Relaxed structures from a DFT study of Cd on Si's site in Si3N4 (P63/m)

They can include metastable forms and reference structures, such as a clean host or a free molecule. Learned potentials proposed many of the starting structures, and made any amorphous part.

A periodic cell (CdN48Si35, charge -4), relaxed in DD-RSH-CAM:
84
Lattice="3.8028 -6.5866 5.8122 -7.6055 0 5.8122 -3.8028 -6.5866 -5.8122" pbc="T T T"
N -2.641 -8.712 -2.168
N -2.387 -4.581 -2.174
N -6.236 -6.52 -2.125
Si -4.028 -3.975 -2.124
N -1.166 -11.115 -1.048
Si -3.772 -9.239 -0.947
N -1.388 -1.928 -0.813
N -8.947 -6.846 -0.729
N -1.418 -6.727 -0.726
Si -6.181 -5.501 -0.729
Si -1.568 -5.024 -0.719
N -4.767 -4.486 -0.637
N -5.223 -8.45 -0.504
Si -2.256 -1.437 0.604
Cd -0.317 -10.491 0.724
N -2.798 -8.775 0.679
Si -1.428 -7.704 0.72
N -3.815 -2.203 0.677
N -7.621 -8.772 0.787
N 0.05 -8.439 0.755
Si -9.027 -7.751 0.77
N -6.232 -6.34 0.805
N -2.393 -4.588 0.752
Si -3.981 -3.918 0.758
Si -6.057 -8.052 0.861
N -1.42 -1.821 1.972
Si -3.574 -9.287 2.129
Si -5.407 -11.682 2.184
N -3.843 -11.005 2.172
N -8.913 -6.792 2.223
N -1.517 -6.781 2.203
Si -6.206 -5.4 2.225
Si 1.392 -5.371 2.175
Si -9.125 -5.075 2.187
Si -1.572 -5.071 2.206
N -4.789 -4.415 2.199
N -0.006 -4.381 2.18
Si -7.373 -2.65 2.217
Si -2.48 -12.099 2.25
N -5.158 -8.541 2.255
N -7.548 -4.353 2.278
Si 0.016 -2.623 2.426
N -1.176 -11.127 2.49
N -6.206 -11.238 3.64
Si -7.81 -10.515 3.596
N -2.794 -8.781 3.626
N -0.029 -8.827 3.633
Si 1.544 -8.117 3.564
Si -1.4 -7.768 3.615
N 1.256 -6.423 3.55
N -2.453 -4.68 3.648
Si -3.982 -3.916 3.634
N -3.706 -2.253 3.611
Si -1.987 -1.707 3.644
Si -5.07 -1.199 3.644
N -7.525 -8.789 3.68
Si -5.962 -8.097 3.699
Si -8.889 -7.727 3.67
N -6.166 -6.358 3.677
N -6.54 -2.154 3.659
N -3.725 -11.005 5.029
Si 1.286 -5.418 5.002
Si -5.317 -11.705 5.092
Si -3.568 -9.296 5.084
N -5.114 -8.524 5.128
N -1.446 -6.827 5.085
Si -6.205 -5.365 5.102
Si -1.615 -5.099 5.093
N -4.81 -4.354 5.067
N -0.079 -4.398 5.082
N -7.589 -4.336 5.108
Si -7.387 -2.605 5.137
N -5.976 -11.298 6.54
Si -5.986 -7.999 6.544
Si -1.382 -7.764 6.535
N -6.054 -6.27 6.529
N 1.307 -6.331 6.485
N -2.459 -4.664 6.541
Si -4.007 -3.889 6.524
N -2.77 -8.791 6.553
N -6.634 -2.133 6.6
N -4.791 -4.391 7.941
N -5.138 -8.512 7.977
N -1.387 -6.828 7.992

A periodic cell (CdN48Si35, charge -1, net moment 1 μB), relaxed in DD-RSH-CAM:
84
Lattice="3.8028 -6.5866 5.8122 -7.6055 0 5.8122 -3.8028 -6.5866 -5.8122" pbc="T T T"
N -2.81 -8.734 -2.177
N -2.39 -4.593 -2.19
N -6.29 -6.453 -2.131
Si -4.024 -3.968 -2.133
N -1.231 -11.044 -1.045
N -8.977 -6.823 -0.75
Si -3.594 -9.297 -0.732
N -5.177 -8.574 -0.716
N -1.453 -6.759 -0.738
Si -6.181 -5.446 -0.728
Si -1.577 -5.029 -0.736
N -1.385 -1.958 -0.742
N -4.759 -4.461 -0.648
Cd -0.303 -10.612 0.728
N -7.594 -8.776 0.724
N -2.793 -8.764 0.728
N 0.041 -8.471 0.734
Si -6.007 -8.103 0.733
Si -8.972 -7.727 0.725
Si -1.478 -7.641 0.731
N -6.179 -6.383 0.742
N -2.378 -4.585 0.739
N -3.795 -2.203 0.711
Si -2.214 -1.5 0.72
Si -3.974 -3.921 0.754
Si -2.502 -12.057 2.24
Si -5.435 -11.672 2.175
N -3.866 -10.995 2.153
Si -3.599 -9.296 2.187
N -5.184 -8.563 2.189
N -8.964 -6.823 2.208
N -1.466 -6.761 2.201
Si -6.181 -5.438 2.189
Si 1.417 -5.39 2.186
Si -9.117 -5.086 2.178
Si -1.566 -5.035 2.195
N -7.529 -4.393 2.247
N -4.777 -4.434 2.185
N 0.022 -4.369 2.189
Si -7.376 -2.687 2.184
Si 0.211 -2.65 2.177
N -1.38 -1.966 2.175
N -1.22 -11.069 2.498
N -6.226 -11.219 3.637
Si -7.826 -10.524 3.596
N -0.02 -8.816 3.568
N -2.809 -8.739 3.629
Si -6.006 -8.103 3.646
Si 1.566 -8.127 3.606
Si -8.991 -7.755 3.648
Si -1.393 -7.755 3.624
N -6.168 -6.378 3.647
N 1.296 -6.435 3.567
N -2.419 -4.612 3.638
Si -3.995 -3.916 3.619
N -6.584 -2.163 3.632
N -3.799 -2.222 3.601
Si -2.219 -1.548 3.644
Si -5.165 -1.17 3.623
N -7.597 -8.787 3.724
N -3.728 -10.979 5.018
Si 1.306 -5.466 5.023
Si -5.318 -11.678 5.078
Si -3.576 -9.277 5.081
N -5.152 -8.538 5.09
N -1.419 -6.814 5.08
Si -6.196 -5.387 5.072
Si -1.619 -5.088 5.092
N -7.589 -4.37 5.1
N -4.812 -4.368 5.051
N -0.058 -4.41 5.093
Si -7.395 -2.649 5.082
N -5.95 -11.264 6.536
N -2.777 -8.776 6.538
Si -5.901 -7.988 6.537
Si -1.377 -7.758 6.533
N 1.377 -6.374 6.534
N -6.077 -6.286 6.526
N -2.461 -4.652 6.528
Si -4.008 -3.898 6.503
N -6.593 -2.143 6.537
N -4.802 -4.37 7.929
N -5.152 -8.538 7.987
N -1.415 -6.811 7.98

A periodic cell (CdN48Si35, net moment 2 μB), relaxed in DD-RSH-CAM:
84
Lattice="3.8028 -6.5866 5.8122 -7.6055 0 5.8122 -3.8028 -6.5866 -5.8122" pbc="T T T"
N -2.81 -8.75 -2.171
N -2.381 -4.593 -2.17
N -6.307 -6.443 -2.121
Si -4.021 -3.968 -2.126
N -1.172 -11.104 -1.035
Si -3.601 -9.296 -0.725
N -5.18 -8.568 -0.715
N -9.014 -6.823 -0.749
N -1.461 -6.757 -0.736
Si -6.177 -5.449 -0.715
Si -1.574 -5.028 -0.707
N -1.392 -1.96 -0.745
N -4.769 -4.454 -0.648
Cd -0.329 -10.532 0.73
N -7.601 -8.775 0.727
N -2.787 -8.767 0.731
N 0.042 -8.459 0.733
Si -6.01 -8.108 0.733
Si -8.978 -7.743 0.726
Si -1.485 -7.63 0.737
N -6.192 -6.386 0.748
N -3.797 -2.201 0.712
Si -2.215 -1.502 0.722
N -2.386 -4.583 0.751
Si -3.979 -3.914 0.756
Si -2.491 -12.067 2.235
N -3.849 -10.996 2.162
Si -3.603 -9.292 2.186
N -5.188 -8.561 2.191
N -9.001 -6.825 2.208
N -1.473 -6.76 2.205
Si -6.171 -5.439 2.188
Si 1.411 -5.387 2.18
Si -1.566 -5.033 2.202
N -7.542 -4.389 2.226
N -4.783 -4.426 2.187
N 0.02 -4.366 2.187
Si -7.382 -2.673 2.18
Si 0.205 -2.65 2.179
N -1.383 -1.961 2.18
Si -9.085 -5.116 2.265
N -1.164 -11.127 2.487
N -6.207 -11.214 3.617
Si -7.82 -10.529 3.586
N -2.805 -8.751 3.629
N -0.024 -8.821 3.565
Si -6.017 -8.103 3.644
Si 1.56 -8.128 3.605
Si -1.393 -7.755 3.624
N -6.181 -6.375 3.646
N 1.296 -6.435 3.559
N -2.417 -4.602 3.638
Si -3.993 -3.912 3.622
N -6.594 -2.166 3.628
N -3.805 -2.215 3.609
Si -2.223 -1.541 3.647
Si -5.177 -1.178 3.61
N -7.607 -8.789 3.718
Si -9.005 -7.767 3.662
Si -5.283 -11.704 4.993
N -3.741 -10.972 5.046
Si 1.316 -5.478 5.023
Si -3.578 -9.258 5.081
N -5.167 -8.548 5.094
N -1.418 -6.813 5.078
Si -6.195 -5.378 5.07
Si -1.608 -5.086 5.083
N -7.591 -4.367 5.092
N -4.811 -4.364 5.051
N -0.042 -4.411 5.089
Si -7.404 -2.647 5.082
N -5.917 -11.277 6.536
N -2.781 -8.77 6.537
Si -5.901 -7.965 6.535
Si -1.374 -7.755 6.528
N 1.373 -6.379 6.534
N -6.069 -6.276 6.521
N -2.451 -4.642 6.515
Si -4.005 -3.902 6.502
N -6.597 -2.144 6.536
N -4.802 -4.371 7.931
N -5.168 -8.556 7.975
N -1.418 -6.808 7.977
Si -1.618 -5.083 7.96

A periodic cell (CdN48Si35, charge +1, net moment 3 μB), relaxed in DD-RSH-CAM:
84
Lattice="3.8028 -6.5866 5.8122 -7.6055 0 5.8122 -3.8028 -6.5866 -5.8122" pbc="T T T"
N -2.808 -8.738 -2.18
N -6.216 -6.392 -2.168
N -2.381 -4.582 -2.192
Si -3.972 -3.92 -2.15
N -1.162 -11.043 -0.863
N -1.383 -1.929 -0.75
Si -3.613 -9.275 -0.739
N -5.183 -8.54 -0.727
N -8.98 -6.778 -0.738
N -1.466 -6.755 -0.732
Si -6.169 -5.414 -0.722
Si -1.577 -5.02 -0.728
N -4.758 -4.418 -0.697
Cd -0.158 -12.293 0.64
N -7.599 -8.766 0.739
N -2.822 -8.764 0.731
N 0.039 -8.482 0.705
Si -6.016 -8.085 0.724
Si -8.953 -7.711 0.729
Si -1.557 -7.64 0.719
N -6.173 -6.362 0.729
N -2.392 -4.569 0.732
Si -3.986 -3.905 0.742
N -3.811 -2.188 0.692
Si -2.237 -1.532 0.711
Si -2.6 -12.039 2.21
Si -5.464 -11.647 2.181
N -3.886 -10.95 2.157
Si -3.636 -9.247 2.187
N -5.205 -8.535 2.187
N -8.986 -6.788 2.204
N -1.463 -6.758 2.174
Si -6.177 -5.421 2.184
Si 1.401 -5.388 2.179
Si -9.098 -5.039 2.174
Si -1.58 -5.02 2.187
N -7.522 -4.365 2.231
N -4.786 -4.401 2.18
N 0.013 -4.363 2.173
Si -7.348 -2.666 2.185
Si 0.212 -2.648 2.173
N -1.378 -1.944 2.163
N -1.121 -11.17 2.401
N -0.015 -8.795 3.5
N -2.779 -8.755 3.607
Si -6.021 -8.087 3.645
Si 1.58 -8.094 3.592
Si -9 -7.74 3.645
Si -1.393 -7.731 3.608
N -6.182 -6.364 3.639
N 1.294 -6.405 3.576
N -2.433 -4.598 3.629
Si -4.007 -3.889 3.628
N -3.796 -2.183 3.611
N -6.575 -2.139 3.637
Si -2.21 -1.527 3.633
Si -5.166 -1.137 3.63
N -6.228 -11.193 3.654
Si -7.841 -10.512 3.687
N -7.61 -8.77 3.751
N -3.718 -10.955 5.026
Si 1.285 -5.401 4.999
Si -5.304 -11.617 5.086
Si -3.548 -9.255 5.07
N -5.127 -8.531 5.068
N -1.411 -6.798 5.068
Si -6.207 -5.385 5.064
Si -1.641 -5.074 5.085
N -7.592 -4.358 5.1
N -4.824 -4.358 5.072
N -0.079 -4.384 5.084
Si -7.392 -2.64 5.075
N -6 -11.182 6.543
N -2.772 -8.747 6.533
Si -5.829 -8.02 6.525
Si -1.381 -7.73 6.528
N 1.392 -6.372 6.524
N -6.133 -6.333 6.522
N -2.474 -4.641 6.531
Si -4.023 -3.89 6.537
N -6.612 -2.087 6.533
N -5.128 -8.524 7.989
N -1.382 -6.778 7.98
N -4.814 -4.369 7.981
